Relaxed structures from a DFT study of Sn on Hf's site in HfO2 (Pca21)

They can include metastable forms and reference structures, such as a clean host or a free molecule. Learned potentials proposed many of the starting structures, and made any amorphous part.

A periodic cell (Hf31O64Sn), relaxed in r2SCAN:
96
Lattice="10.4923 0 0 5.2462 -10.0601 0 5.2462 0 -10.1175" pbc="T T T"
Sn 10.687 -8.859 -10.061
Hf 15.909 -8.888 -10.109
Hf 13.289 -6.195 -10.104
Hf 18.527 -6.217 -10.1
Hf 10.663 -3.862 -10.111
Hf 15.912 -3.858 -10.11
Hf 8.045 -1.18 -10.107
O 19.789 -9.868 -8.873
O 14.54 -9.877 -8.848
O 11.909 -5.214 -8.846
O 17.154 -5.221 -8.844
O 9.283 -4.836 -8.845
O 14.531 -4.836 -8.845
O 6.672 -0.185 -8.836
O 11.918 -0.185 -8.849
O 11.21 -7.871 -8.256
O 16.446 -7.883 -8.308
O 8.575 -7.198 -8.296
O 13.826 -7.203 -8.306
O 5.953 -2.858 -8.305
O 11.2 -2.853 -8.31
O 8.573 -2.17 -8.301
O 13.822 -2.159 -8.297
Hf 12.962 -8.883 -7.565
Hf 18.189 -8.879 -7.581
Hf 10.315 -6.189 -7.567
Hf 15.567 -6.201 -7.579
Hf 7.695 -3.857 -7.578
Hf 12.942 -3.848 -7.577
Hf 5.082 -1.179 -7.578
Hf 10.326 -1.176 -7.579
O 9.078 -9.874 -6.332
O 14.328 -9.877 -6.319
O 6.452 -5.22 -6.316
O 11.7 -5.212 -6.314
O 9.072 -4.839 -6.312
O 14.321 -4.84 -6.318
O 6.459 -0.193 -6.315
O 11.701 -0.189 -6.319
O 7.168 -7.889 -5.776
O 12.419 -7.889 -5.767
O 9.789 -7.199 -5.766
O 15.035 -7.208 -5.782
O 7.164 -2.859 -5.775
O 12.409 -2.853 -5.777
O 4.544 -2.175 -5.774
O 9.789 -2.177 -5.779
Hf 10.669 -8.885 -5.053
Hf 15.913 -8.887 -5.052
Hf 8.045 -1.179 -5.05
Hf 13.292 -1.175 -5.055
Hf 8.044 -6.208 -5.045
Hf 13.294 -6.204 -5.046
Hf 5.42 -3.858 -5.048
Hf 10.666 -3.854 -5.041
O 9.286 -9.874 -3.796
O 14.536 -9.878 -3.8
O 6.666 -5.221 -3.788
O 11.916 -5.219 -3.787
O 9.29 -4.848 -3.787
O 14.538 -4.849 -3.787
O 6.664 -0.192 -3.789
O 11.911 -0.198 -3.788
O 5.952 -7.89 -3.256
O 13.823 -7.211 -3.251
O 3.326 -2.18 -3.251
O 8.574 -2.184 -3.255
O 11.19 -7.888 -3.248
O 8.57 -7.207 -3.242
O 5.951 -2.859 -3.246
O 11.196 -2.863 -3.239
Hf 7.689 -8.891 -2.525
Hf 12.942 -8.89 -2.523
Hf 5.079 -6.213 -2.524
Hf 10.318 -6.209 -2.519
Hf 7.695 -3.859 -2.521
Hf 12.942 -3.86 -2.516
Hf 5.07 -1.177 -2.526
Hf 10.311 -1.175 -2.52
O 9.065 -9.882 -1.263
O 14.275 -9.917 -1.29
O 6.449 -5.216 -1.261
O 11.694 -5.222 -1.257
O 3.827 -4.868 -1.257
O 9.072 -4.846 -1.259
O 1.19 -0.181 -1.256
O 6.43 -0.19 -1.258
O 7.171 -7.874 -0.725
O 12.402 -7.89 -0.718
O 4.531 -7.213 -0.71
O 9.781 -7.209 -0.718
O 1.92 -2.858 -0.716
O 7.159 -2.862 -0.722
O 4.535 -2.185 -0.723
O 9.784 -2.187 -0.717
Hf 8.034 -1.183 -0.002

A periodic cell (Hf31O64Sn, charge +2), relaxed in r2SCAN:
96
Lattice="10.4923 0 0 5.2462 -10.0601 0 5.2462 0 -10.1175" pbc="T T T"
Hf 15.898 -8.879 -10.11
Hf 13.336 -6.054 -10.073
Hf 10.65 -3.874 -10.101
Hf 15.889 -3.795 -10.096
Hf 8.075 -1.191 -10.11
Hf 13.234 -1.192 -10.089
Hf 18.366 -6.128 -10.021
Sn 10.617 -9.151 -9.943
O 14.539 -9.869 -8.852
O 19.729 -9.957 -8.775
O 11.877 -5.222 -8.844
O 17.108 -5.177 -8.81
O 9.247 -4.845 -8.845
O 14.514 -4.821 -8.836
O 6.669 -0.254 -8.819
O 11.892 -0.166 -8.844
O 8.639 -7.273 -8.453
O 16.47 -7.829 -8.361
O 11.199 -7.942 -8.301
O 13.811 -7.2 -8.331
O 5.936 -2.865 -8.268
O 11.183 -2.857 -8.321
O 8.577 -2.167 -8.306
O 13.796 -2.197 -8.282
Hf 12.957 -8.877 -7.557
Hf 18.177 -8.888 -7.571
Hf 10.314 -6.221 -7.589
Hf 15.541 -6.203 -7.55
Hf 10.314 -1.18 -7.568
Hf 12.907 -3.851 -7.544
Hf 7.701 -3.826 -7.543
Hf 5.058 -1.235 -7.494
O 9.05 -9.886 -6.295
O 14.313 -9.881 -6.314
O 6.438 -5.211 -6.315
O 11.675 -5.23 -6.304
O 9.066 -4.864 -6.32
O 14.297 -4.853 -6.304
O 6.442 -0.183 -6.301
O 11.687 -0.187 -6.32
O 7.139 -7.868 -5.843
O 12.401 -7.882 -5.775
O 9.756 -7.23 -5.828
O 15.005 -7.21 -5.786
O 12.382 -2.861 -5.769
O 7.15 -2.839 -5.765
O 9.768 -2.187 -5.769
O 4.513 -2.187 -5.74
Hf 10.652 -8.885 -5.053
Hf 15.896 -8.889 -5.068
Hf 8.039 -6.221 -5.066
Hf 5.415 -3.855 -5.056
Hf 13.268 -6.208 -5.027
Hf 10.65 -3.861 -5.035
Hf 8.035 -1.16 -5.035
Hf 13.264 -1.191 -5.045
O 9.269 -9.877 -3.788
O 14.534 -9.864 -3.777
O 6.662 -5.202 -3.812
O 11.914 -5.217 -3.761
O 9.274 -4.846 -3.784
O 14.529 -4.813 -3.786
O 6.648 -0.181 -3.783
O 11.893 -0.205 -3.794
O 6.029 -7.861 -3.363
O 11.219 -7.861 -3.26
O 8.6 -7.224 -3.289
O 5.957 -2.845 -3.256
O 13.901 -7.216 -3.212
O 11.204 -2.863 -3.214
O 3.312 -2.178 -3.225
O 8.584 -2.147 -3.221
Hf 7.715 -8.928 -2.615
Hf 5.173 -6.16 -2.649
Hf 12.941 -8.876 -2.532
Hf 10.305 -6.199 -2.529
Hf 12.944 -3.87 -2.495
Hf 7.694 -3.828 -2.531
Hf 5.071 -1.177 -2.53
Hf 10.315 -1.17 -2.521
O 9.046 -9.854 -1.257
O 6.471 -5.149 -1.297
O 9.091 -4.778 -1.253
O 6.43 -0.17 -1.253
O 1.225 -0.135 -1.254
O 14.306 -9.83 -1.211
O 11.645 -5.202 -1.227
O 3.843 -5.103 -1.244
O 6.999 -7.671 -0.844
O 5.493 -7.397 -0.831
O 4.52 -2.224 -0.754
O 12.451 -7.841 -0.742
O 9.667 -7.23 -0.746
O 1.934 -2.883 -0.689
O 7.154 -2.852 -0.709
O 9.798 -2.106 -0.683

A periodic cell (Hf31O64Sn, charge -2), relaxed in r2SCAN:
96
Lattice="10.4923 0 0 5.2462 -10.0601 0 5.2462 0 -10.1175" pbc="T T T"
Hf 15.901 -8.883 -10.112
Sn 10.608 -8.774 -10.072
Hf 15.919 -3.861 -10.093
Hf 13.262 -1.193 -10.089
O 14.522 -9.876 -8.851
O 11.893 -5.24 -8.861
O 9.265 -4.831 -8.855
O 11.844 -0.219 -8.863
O 17.146 -5.235 -8.833
O 14.538 -4.865 -8.846
O 19.623 -9.992 -8.743
O 6.721 -0.293 -8.741
O 16.459 -7.905 -8.286
O 8.6 -7.226 -8.321
O 13.843 -7.231 -8.316
O 5.943 -2.887 -8.271
O 11.205 -2.879 -8.303
O 13.838 -2.268 -8.302
O 8.599 -2.203 -8.286
O 11.258 -7.866 -8.034
Hf 12.943 -8.913 -7.555
Hf 18.193 -8.923 -7.599
Hf 10.303 -6.197 -7.559
Hf 15.571 -6.218 -7.585
Hf 7.692 -3.86 -7.585
Hf 12.939 -3.891 -7.579
Hf 5.075 -1.174 -7.578
Hf 10.313 -1.189 -7.605
O 11.716 -0.205 -6.352
O 9.093 -9.856 -6.272
O 14.345 -9.895 -6.321
O 6.452 -5.227 -6.316
O 11.699 -5.232 -6.302
O 14.327 -4.855 -6.325
O 9.072 -4.842 -6.315
O 6.453 -0.204 -6.27
O 7.178 -7.895 -5.778
O 15.042 -7.207 -5.777
O 7.17 -2.86 -5.773
O 12.418 -2.87 -5.761
O 4.542 -2.177 -5.768
O 9.798 -2.18 -5.778
O 12.464 -7.942 -5.657
O 9.801 -7.183 -5.736
Hf 15.926 -8.901 -5.066
Hf 5.425 -3.857 -5.059
Hf 10.668 -8.884 -5.041
Hf 8.049 -6.22 -5.04
Hf 13.295 -6.215 -5.036
Hf 10.665 -3.853 -5.038
Hf 8.053 -1.18 -5.04
Hf 13.293 -1.172 -5.048
O 11.902 -0.163 -3.857
O 9.295 -9.887 -3.775
O 14.546 -9.865 -3.812
O 6.683 -5.197 -3.804
O 11.912 -5.22 -3.783
O 9.296 -4.849 -3.792
O 14.532 -4.836 -3.811
O 6.667 -0.206 -3.77
O 5.955 -7.872 -3.263
O 8.599 -7.215 -3.266
O 8.592 -2.206 -3.289
O 11.185 -7.902 -3.214
O 13.822 -7.194 -3.234
O 5.947 -2.852 -3.25
O 11.188 -2.857 -3.237
O 3.325 -2.166 -3.241
Hf 7.697 -8.91 -2.514
Hf 12.939 -8.899 -2.525
Hf 5.079 -6.18 -2.536
Hf 10.325 -6.208 -2.523
Hf 7.702 -3.853 -2.53
Hf 12.934 -3.835 -2.515
Hf 5.082 -1.164 -2.505
Hf 10.327 -1.157 -2.487
O 1.409 -0.394 -1.394
O 8.907 -0.017 -1.382
O 6.467 -5.177 -1.284
O 11.716 -5.225 -1.266
O 9.088 -4.83 -1.271
O 3.835 -4.704 -1.284
O 6.405 -0.17 -1.252
O 9.121 -9.823 -1.249
O 7.301 -7.804 -0.828
O 4.511 -6.938 -0.763
O 12.456 -7.91 -0.693
O 9.864 -7.152 -0.692
O 1.933 -2.91 -0.651
O 7.15 -2.855 -0.734
O 9.804 -2.195 -0.693
O 4.549 -2.139 -0.695
Hf 8.063 -6.192 -0.002
Hf 13.289 -6.169 -0.016
Hf 5.401 -3.86 -0.009
Hf 2.78 -1.155 -0.006

A periodic cell (Hf31O64Sn, charge -1, atomic moments summing to 0.9 μB), relaxed in r2SCAN:
96
Lattice="10.4923 0 0 5.2462 -10.0601 0 5.2462 0 -10.1175" pbc="T T T"
Hf 15.911 -8.888 -10.113
Hf 13.303 -6.196 -10.112
Hf 18.532 -6.193 -10.116
Hf 15.919 -3.86 -10.103
Hf 13.277 -1.187 -10.108
Sn 10.667 -8.81 -10.045
O 14.532 -9.874 -8.851
O 11.901 -5.232 -8.851
O 11.883 -0.206 -8.857
O 19.707 -9.92 -8.808
O 17.149 -5.229 -8.837
O 14.534 -4.85 -8.845
O 9.272 -4.83 -8.85
O 6.694 -0.233 -8.795
O 16.451 -7.897 -8.292
O 8.588 -7.211 -8.307
O 13.833 -7.214 -8.305
O 5.946 -2.874 -8.285
O 11.201 -2.871 -8.305
O 8.582 -2.184 -8.29
O 13.828 -2.21 -8.295
O 11.232 -7.871 -8.151
Hf 12.959 -8.901 -7.558
Hf 18.189 -8.903 -7.593
Hf 10.304 -6.186 -7.564
Hf 15.57 -6.212 -7.58
Hf 7.694 -3.856 -7.581
Hf 12.941 -3.869 -7.577
Hf 5.078 -1.177 -7.578
Hf 10.318 -1.185 -7.596
O 9.088 -9.866 -6.302
O 14.342 -9.886 -6.319
O 6.454 -5.226 -6.314
O 11.701 -5.225 -6.306
O 9.074 -4.843 -6.312
O 14.326 -4.849 -6.32
O 6.459 -0.2 -6.295
O 11.712 -0.2 -6.338
O 7.178 -7.895 -5.774
O 9.801 -7.193 -5.751
O 15.042 -7.206 -5.773
O 7.17 -2.863 -5.771
O 12.418 -2.866 -5.765
O 4.547 -2.177 -5.768
O 9.799 -2.18 -5.778
O 12.444 -7.916 -5.714
Hf 15.925 -8.897 -5.06
Hf 5.426 -3.858 -5.052
Hf 13.295 -1.176 -5.052
Hf 10.672 -8.889 -5.047
Hf 8.049 -6.218 -5.041
Hf 13.298 -6.211 -5.039
Hf 10.668 -3.852 -5.036
Hf 8.054 -1.184 -5.046
O 9.291 -9.883 -3.786
O 14.541 -9.869 -3.807
O 6.675 -5.214 -3.794
O 11.915 -5.223 -3.783
O 9.294 -4.852 -3.788
O 14.537 -4.843 -3.796
O 6.667 -0.202 -3.781
O 11.906 -0.181 -3.827
O 5.953 -7.887 -3.251
O 8.585 -2.197 -3.273
O 11.188 -7.899 -3.231
O 8.583 -7.213 -3.247
O 13.821 -7.201 -3.236
O 5.949 -2.861 -3.246
O 11.194 -2.861 -3.233
O 3.324 -2.172 -3.241
Hf 7.693 -8.909 -2.518
Hf 12.943 -8.899 -2.523
Hf 5.08 -6.202 -2.528
Hf 10.322 -6.212 -2.52
Hf 7.701 -3.857 -2.526
Hf 12.941 -3.849 -2.514
Hf 5.08 -1.173 -2.515
Hf 10.318 -1.163 -2.499
O 14.227 -9.988 -1.332
O 9.106 -9.848 -1.258
O 6.463 -5.205 -1.271
O 11.707 -5.229 -1.26
O 3.834 -4.795 -1.27
O 9.084 -4.838 -1.264
O 1.317 -0.303 -1.325
O 6.426 -0.184 -1.256
O 7.236 -7.859 -0.756
O 12.435 -7.902 -0.702
O 9.822 -7.181 -0.702
O 4.534 -7.073 -0.723
O 1.935 -2.895 -0.677
O 7.158 -2.862 -0.727
O 4.546 -2.166 -0.709
O 9.797 -2.192 -0.702
Hf 5.413 -3.864 -0.002
Hf 2.794 -1.164 -0.005

A periodic cell (Hf31O64Sn, charge +2), relaxed in r2SCAN:
96
Lattice="10.4923 0 0 5.2462 -10.0601 0 5.2462 0 -10.1175" pbc="T T T"
Hf 15.959 -9.019 -10.065
Hf 18.516 -6.2 -10.088
Hf 10.619 -3.833 -10.079
Hf 15.935 -3.824 -10.1
Hf 13.263 -1.22 -10.085
Hf 8.032 -1.15 -10.082
Sn 10.507 -8.933 -10.021
Hf 13.25 -5.941 -9.932
O 19.723 -9.885 -8.802
O 14.497 -9.845 -8.834
O 17.16 -5.204 -8.839
O 11.875 -5.104 -8.76
O 9.269 -4.843 -8.833
O 14.542 -4.781 -8.821
O 6.617 -0.183 -8.829
O 11.882 -0.188 -8.827
O 11.288 -7.775 -8.489
O 16.436 -7.87 -8.325
O 8.596 -7.229 -8.328
O 13.827 -7.13 -8.26
O 5.951 -2.851 -8.292
O 11.175 -2.807 -8.274
O 8.559 -2.152 -8.303
O 13.809 -2.144 -8.258
Hf 12.946 -8.855 -7.579
Hf 10.314 -6.176 -7.564
Hf 7.687 -3.834 -7.556
Hf 18.166 -8.87 -7.538
Hf 15.574 -6.197 -7.541
Hf 12.923 -3.777 -7.483
Hf 5.083 -1.186 -7.535
Hf 10.289 -1.158 -7.532
O 9.065 -9.862 -6.303
O 14.3 -9.842 -6.294
O 6.45 -5.194 -6.3
O 11.678 -5.187 -6.281
O 9.071 -4.825 -6.312
O 14.314 -4.827 -6.295
O 11.679 -0.162 -6.294
O 6.444 -0.148 -6.309
O 7.143 -7.867 -5.769
O 12.374 -7.84 -5.826
O 9.769 -7.203 -5.833
O 7.147 -2.827 -5.758
O 4.53 -2.172 -5.751
O 9.762 -2.151 -5.755
O 15.032 -7.189 -5.749
O 12.383 -2.829 -5.728
Hf 10.661 -8.855 -5.053
Hf 8.031 -6.186 -5.057
Hf 15.894 -8.869 -5.012
Hf 13.279 -6.19 -5.046
Hf 5.413 -3.853 -5.025
Hf 10.641 -3.822 -5.032
Hf 8.029 -1.153 -5.023
Hf 13.287 -1.161 -5.044
O 9.288 -9.876 -3.801
O 14.537 -9.862 -3.753
O 6.662 -5.218 -3.762
O 11.892 -5.204 -3.772
O 9.27 -4.815 -3.788
O 14.519 -4.835 -3.774
O 6.653 -0.165 -3.774
O 11.906 -0.213 -3.768
O 11.209 -7.854 -3.261
O 8.654 -7.214 -3.345
O 13.839 -7.216 -3.254
O 6.03 -7.863 -3.205
O 5.965 -2.873 -3.209
O 11.182 -2.847 -3.21
O 3.336 -2.176 -3.242
O 8.581 -2.156 -3.202
Hf 7.795 -8.918 -2.639
Hf 10.336 -6.138 -2.602
Hf 12.929 -8.874 -2.517
Hf 5.076 -6.2 -2.526
Hf 7.695 -3.853 -2.505
Hf 12.944 -3.841 -2.513
Hf 5.074 -1.193 -2.519
Hf 10.318 -1.149 -2.49
O 9.101 -9.935 -1.286
O 6.46 -9.955 -1.234
O 14.259 -9.887 -1.227
O 6.447 -5.263 -1.192
O 11.666 -5.227 -1.239
O 3.81 -4.865 -1.242
O 9.101 -4.853 -1.242
O 6.467 -0.242 -1.24
O 8.064 -7.713 -0.838
O 9.533 -7.373 -0.769
O 12.277 -7.845 -0.73
O 4.563 -7.242 -0.731
O 7.179 -2.919 -0.666
O 1.894 -2.792 -0.741
O 4.532 -2.176 -0.697
O 9.802 -2.128 -0.676

A periodic cell (Hf63O128Sn), relaxed in r2SCAN:
192
Lattice="0 10.0601 10.1175 0 10.0601 -10.1175 -10.4923 10.0601 0" pbc="T T T"
O -1.19 10.259 -8.88
O -3.832 14.903 -8.85
O -6.453 15.277 -8.849
O -9.067 19.938 -8.84
O -1.918 12.922 -8.295
O -7.166 17.949 -8.301
Hf -0.164 8.883 -7.58
Hf -2.797 11.241 -7.582
Hf -5.42 13.916 -7.579
Hf -8.042 16.262 -7.579
O -1.416 10.245 -6.336
O -4.042 14.904 -6.32
O -6.664 15.275 -6.321
O -9.282 19.93 -6.317
O -0.704 7.887 -5.775
O -3.33 12.233 -5.775
O -5.953 12.915 -5.772
O -0.707 12.92 -5.765
O -8.577 17.262 -5.773
O -3.333 17.265 -5.777
O -5.954 17.944 -5.773
O -8.569 22.292 -5.764
Hf -2.45 8.888 -5.054
Hf -5.075 11.233 -5.051
Hf -10.321 16.263 -5.05
Hf -10.319 21.295 -5.054
Hf -7.697 13.914 -5.049
Hf -2.452 13.915 -5.048
Hf -5.076 16.263 -5.049
Hf -7.698 18.943 -5.048
O -1.202 5.212 -3.789
O -3.829 9.872 -3.793
O -6.452 10.245 -3.792
O -1.207 10.246 -3.799
O -9.077 14.901 -3.791
O -3.831 14.902 -3.792
O -6.454 15.274 -3.79
O -1.207 15.274 -3.79
O -9.078 19.933 -3.791
O -3.83 19.933 -3.793
O -6.454 20.306 -3.79
O -9.075 24.964 -3.79
O -1.92 17.94 -3.255
O -1.918 7.883 -3.248
O -4.542 12.233 -3.245
O -7.165 12.914 -3.243
O -1.921 12.915 -3.242
O -9.787 17.263 -3.245
O -4.544 17.262 -3.244
O -7.168 17.944 -3.244
O -9.79 22.292 -3.245
O -7.167 22.978 -3.242
Hf -0.166 3.846 -2.523
Hf -2.792 6.199 -2.519
Hf -5.418 8.884 -2.522
Hf -0.174 8.885 -2.525
Hf -8.047 11.231 -2.523
Hf -2.798 11.233 -2.522
Hf -5.42 13.913 -2.521
Hf -0.174 13.914 -2.521
Hf -8.045 16.262 -2.52
Hf -2.798 16.261 -2.524
Hf -5.424 18.944 -2.522
Hf -8.045 21.294 -2.522
O -1.416 5.193 -1.259
O -4.043 9.873 -1.262
O -6.668 10.24 -1.263
O -1.419 10.243 -1.266
O -9.288 14.906 -1.263
O -4.043 14.9 -1.261
O -6.664 15.276 -1.261
O -1.42 15.273 -1.263
O -9.291 19.933 -1.262
O -4.062 19.934 -1.262
O -6.671 20.306 -1.261
O -9.289 24.965 -1.262
O -0.713 2.841 -0.711
O -3.327 7.2 -0.714
O -5.951 7.884 -0.714
O -0.71 7.88 -0.72
O -8.569 12.242 -0.718
O -3.33 12.233 -0.715
O -5.956 12.913 -0.716
O -0.708 12.915 -0.714
O -8.578 17.264 -0.715
O -3.334 17.262 -0.723
O -5.957 17.944 -0.715
O -0.712 17.935 -0.718
O -8.578 22.295 -0.716
O -3.336 22.291 -0.714
O -5.956 22.976 -0.715
O -8.575 27.329 -0.717
Hf -2.455 3.845 0.017
Hf -5.074 6.201 0.007
Hf -7.691 8.883 0.01
Hf -2.451 8.884 0.007
Hf -5.074 11.235 0.009
Hf -7.694 13.924 0.014
Hf -2.452 13.916 0.008
Hf -10.321 16.261 0.008
Hf -5.074 16.264 0.006
Hf -7.699 18.945 0.009
Hf -2.458 18.944 -0.003
Hf -10.321 21.294 0.007
Hf -5.079 21.294 0.008
Hf -7.699 23.976 0.008
Hf -10.321 26.325 0.006
Sn -10.289 11.26 0.058
O -1.209 5.221 1.27
O -3.828 9.874 1.266
O -6.446 10.246 1.271
O -1.206 10.245 1.263
O -9.076 14.905 1.268
O -3.828 14.908 1.268
O -6.45 15.278 1.269
O -1.207 15.282 1.268
O -9.076 19.934 1.267
O -3.824 19.938 1.267
O -6.452 20.305 1.268
O -9.076 24.964 1.268
O -4.541 7.203 1.813
O -1.918 7.886 1.813
O -4.538 12.236 1.813
O -7.158 12.917 1.816
O -1.917 12.918 1.813
O -9.787 17.264 1.814
O -4.536 17.268 1.811
O -7.163 17.946 1.817
O -1.915 17.964 1.819
O -9.787 22.294 1.815
O -4.54 22.297 1.815
O -7.164 22.976 1.814
O -9.785 27.325 1.816
O -9.776 12.247 1.857
Hf -0.179 3.869 2.549
Hf -2.798 6.205 2.538
Hf -5.415 8.884 2.539
Hf -0.173 8.886 2.535
Hf -2.795 11.235 2.536
Hf -5.414 13.919 2.54
Hf -0.172 13.917 2.536
Hf -8.042 16.266 2.54
Hf -2.793 16.272 2.538
Hf -5.417 18.947 2.537
Hf -8.042 21.294 2.537
Hf -8.023 11.237 2.554
O -1.42 5.22 3.801
O -4.04 9.875 3.795
O -6.658 10.244 3.802
O -1.416 10.246 3.79
O -9.288 14.907 3.801
O -4.038 14.908 3.797
O -6.662 15.278 3.797
O -1.416 15.279 3.797
O -9.286 19.932 3.797
O -4.04 19.936 3.795
O -6.662 20.307 3.796
O -9.287 24.963 3.797
O -0.707 7.887 4.341
O -3.33 12.235 4.342
O -5.953 12.915 4.342
O -0.707 12.916 4.341
O -8.575 17.265 4.346
O -3.329 17.267 4.342
O -5.951 17.946 4.344
O -8.574 22.293 4.342
Hf -2.451 8.887 5.063
Hf -5.073 11.235 5.069
Hf -7.695 13.919 5.07
Hf -2.449 13.916 5.067
Hf -10.321 16.269 5.073
Hf -5.072 16.265 5.069
Hf -7.695 18.946 5.067
Hf -10.321 21.293 5.062
O -1.206 10.245 6.313
O -3.827 14.904 6.327
O -6.451 15.276 6.326
O -9.074 19.929 6.33
O -4.547 12.235 6.871
O -1.915 12.914 6.869
O -9.788 17.263 6.876
O -4.538 17.262 6.876
O -7.162 17.945 6.873
O -9.784 22.294 6.864
Hf -0.183 8.89 7.598
Hf -2.796 11.233 7.596
Hf -5.42 13.915 7.597
Hf -8.043 16.265 7.597
O -1.461 10.206 8.824
O -4.042 14.902 8.856
O -6.665 15.277 8.856
O -9.306 19.947 8.863

A periodic cell (Hf63O128Sn, charge +2), relaxed in r2SCAN:
192
Lattice="0 10.0601 10.1175 0 10.0601 -10.1175 -10.4923 10.0601 0" pbc="T T T"
O -3.807 14.89 -8.86
O -6.45 15.276 -8.86
O -9.11 19.92 -8.85
O -1.251 10.217 -8.813
O -1.874 12.882 -8.328
O -7.171 17.951 -8.312
Hf -2.811 11.231 -7.571
Hf -5.414 13.918 -7.599
Hf -8.042 16.258 -7.585
Hf -0.173 8.843 -7.548
O -1.428 10.232 -6.312
O -4.036 14.907 -6.331
O -6.656 15.288 -6.333
O -9.29 19.95 -6.332
O -0.705 7.879 -5.755
O -3.335 12.238 -5.787
O -5.947 12.924 -5.815
O -0.72 12.899 -5.809
O -8.582 17.271 -5.783
O -3.326 17.269 -5.773
O -5.96 17.953 -5.777
O -8.605 22.319 -5.835
Hf -5.071 11.252 -5.074
Hf -7.695 13.919 -5.084
Hf -2.45 13.909 -5.063
Hf -5.068 16.279 -5.079
Hf -7.707 18.952 -5.052
Hf -10.331 21.288 -5.053
Hf -2.461 8.877 -5.042
Hf -10.313 16.257 -5.045
O -1.196 5.21 -3.791
O -3.837 9.876 -3.79
O -6.44 10.228 -3.824
O -1.217 10.249 -3.79
O -9.06 14.902 -3.776
O -3.847 14.896 -3.808
O -6.453 15.301 -3.812
O -1.223 15.268 -3.79
O -9.084 19.937 -3.8
O -3.822 19.933 -3.793
O -6.453 20.301 -3.799
O -9.082 24.966 -3.782
O -7.089 12.898 -3.355
O -4.537 12.245 -3.266
O -1.922 12.91 -3.26
O -4.535 17.261 -3.253
O -9.791 22.302 -3.266
O -7.166 22.965 -3.262
O -1.918 7.879 -3.238
O -9.781 17.257 -3.23
O -7.169 17.944 -3.248
O -1.896 17.95 -3.232
Hf -7.934 11.185 -2.659
Hf -5.407 13.966 -2.629
Hf -0.142 3.846 -2.541
Hf -2.781 6.178 -2.519
Hf -5.404 8.841 -2.531
Hf -0.177 8.892 -2.535
Hf -2.803 11.233 -2.534
Hf -0.178 13.911 -2.515
Hf -8.041 16.276 -2.516
Hf -2.794 16.264 -2.54
Hf -5.423 18.946 -2.528
Hf -8.048 21.296 -2.523
O -1.395 5.174 -1.257
O -4.001 9.817 -1.264
O -9.267 10.153 -1.254
O -6.624 10.167 -1.307
O -1.422 10.256 -1.261
O -4.074 14.863 -1.272
O -6.639 15.244 -1.262
O -1.437 15.278 -1.262
O -9.292 19.924 -1.265
O -4.057 19.925 -1.261
O -6.672 20.305 -1.27
O -9.301 24.982 -1.256
O -9.272 14.869 -1.207
O -1.464 20.267 -1.246
O -7.674 12.386 -0.852
O -6.213 12.725 -0.782
O -8.606 27.394 -0.758
O -0.603 2.82 -0.735
O -3.309 7.172 -0.707
O -5.94 7.864 -0.705
O -0.701 7.887 -0.727
O -3.469 12.262 -0.739
O -0.757 12.898 -0.73
O -8.564 17.236 -0.694
O -3.325 17.237 -0.735
O -5.96 17.939 -0.724
O -0.692 17.974 -0.694
O -8.601 22.306 -0.735
O -3.298 22.287 -0.715
O -5.956 22.972 -0.726
Hf -2.438 3.844 0.015
Hf -5.065 6.184 0.003
Hf -7.684 8.882 0.016
Hf -2.429 8.859 -0.001
Hf -5.016 11.084 0.035
Hf -2.467 13.913 0.007
Hf -10.337 16.292 0.025
Hf -5.054 16.279 -0.007
Hf -2.49 18.913 0.017
Hf -7.703 18.956 0.005
Hf -10.327 21.291 0.006
Hf -5.075 21.297 0
Hf -7.7 23.975 0.002
Hf -10.333 26.326 0.01
Sn -10.461 11.17 0.092
Hf -7.732 14.161 0.169
O -1.196 5.206 1.277
O -3.84 9.845 1.264
O -6.471 10.25 1.267
O -1.221 10.25 1.271
O -3.841 14.899 1.264
O -9.099 15.004 1.346
O -6.441 15.321 1.281
O -1.217 15.268 1.258
O -9.08 19.947 1.262
O -3.838 19.931 1.271
O -6.452 20.312 1.253
O -9.077 24.969 1.261
O -9.688 12.325 1.64
O -4.546 7.187 1.829
O -1.914 7.881 1.806
O -4.551 12.219 1.783
O -1.929 12.913 1.807
O -7.154 12.964 1.834
O -9.793 17.309 1.822
O -4.53 17.276 1.786
O -1.919 17.933 1.819
O -7.169 17.973 1.825
O -9.791 22.301 1.805
O -4.527 22.299 1.801
O -7.164 22.979 1.802
O -9.79 27.307 1.817
Hf -2.794 6.205 2.535
Hf -0.182 8.909 2.547
Hf -8.03 11.242 2.53
Hf -2.795 11.237 2.548
Hf -0.174 13.916 2.531
Hf -2.802 16.255 2.541
Hf -5.414 18.955 2.526
Hf -8.041 21.3 2.527
Hf -0.174 3.865 2.553
Hf -5.425 8.863 2.557
Hf -5.405 13.896 2.563
Hf -8.049 16.344 2.616
O -1.421 5.21 3.796
O -4.043 9.874 3.793
O -6.67 10.248 3.789
O -1.42 10.26 3.813
O -9.305 14.92 3.825
O -4.037 14.903 3.8
O -6.667 15.273 3.8
O -1.414 15.273 3.795
O -9.286 19.941 3.801
O -4.047 19.937 3.798
O -6.658 20.31 3.783
O -9.284 24.961 3.795
O -0.713 7.889 4.344
O -3.335 12.243 4.329
O -5.955 12.908 4.345
O -0.696 12.911 4.343
O -3.336 17.264 4.335
O -5.961 17.928 4.321
O -8.57 22.287 4.342
O -8.595 17.274 4.374
Hf -7.681 18.943 5.045
Hf -2.443 8.888 5.073
Hf -5.073 11.23 5.072
Hf -7.708 13.919 5.065
Hf -2.44 13.913 5.069
Hf -10.345 16.269 5.09
Hf -5.072 16.252 5.068
Hf -10.312 21.3 5.077
O -1.183 10.245 6.346
O -3.82 14.886 6.323
O -6.455 15.27 6.322
O -9.063 19.89 6.329
O -4.529 12.231 6.873
O -1.875 12.896 6.864
O -4.524 17.233 6.873
O -9.799 17.267 6.885
O -7.145 17.934 6.852
O -9.694 22.304 6.889
Hf -0.166 8.894 7.619
Hf -2.794 11.232 7.594
Hf -5.422 13.911 7.59
Hf -8.047 16.266 7.589
O -4.035 14.885 8.85
O -6.673 15.277 8.85
